Relaxed structures: MnS

One point defect at a time was put into MnS: S vacancy; Mn vacancy; O interstitial. The perfect cell has 28 atoms. Its lattice was held, and the atoms relaxed.

A neutral O interstitial in MnS (R-3m), 28-atom cell, spin-polarized, relaxed in PBEsol (VASP):
{"group": "R3", "cell": {"a": 9.455, "c": 17.308}, "sites": [["Mn", "3a", 0, 0, 0.2801], ["Mn", "3a", 0, 0, 0.8197], ["Mn", "9b", 0.0315, 0.2213, 0.4466], ["Mn", "9b", 0.0698, 0.2371, 0.9308], ["Mn", "9b", 0.1521, 0.7227, 0.7847], ["Mn", "9b", 0.1727, 0.709, 0.319], ["O", "3a", 0, 0, 0.7125], ["S", "3a", 0, 0, 0.0206], ["S", "3a", 0, 0, 0.5399], ["S", "9b", 0.0288, 0.4217, 0.3569], ["S", "9b", 0.0497, 0.237, 0.1991], ["S", "9b", 0.1331, 0.704, 0.0297], ["S", "9b", 0.1383, 0.7264, 0.5291]]}
